Relaxed structures: MnGeO4

In MnGeO4, every Mn atom was replaced by V, Cr or Ru. Each began in the structure of MnGeO4, and the atoms and the lattice relaxed within its symmetry.

RuGeO4 (Cmmm), relaxed in PBE (Quantum ESPRESSO):
{"group": "Cmmm", "cell": {"a": 6.375, "b": 6.429, "c": 3.033}, "sites": [["Ge", "2c", 0, 0.5, 0.5], ["O", "4h", 0.1971, 0, 0.5], ["O", "4i", 0, 0.3112, 0], ["Ru", "2a", 0, 0, 0]]}

VGeO4 (Cmmm), held on the lattice of MnGeO4, spin-polarized, relaxed in PBE (Quantum ESPRESSO):
{"group": "Cmmm", "cell": {"a": 6.3, "b": 6.347, "c": 2.896}, "sites": [["Ge", "2c", 0, 0.5, 0.5], ["O", "4g", 0.1952, 0.5, 0], ["O", "4j", 0, 0.1993, 0.5], ["V", "2a", 0, 0, 0]]}
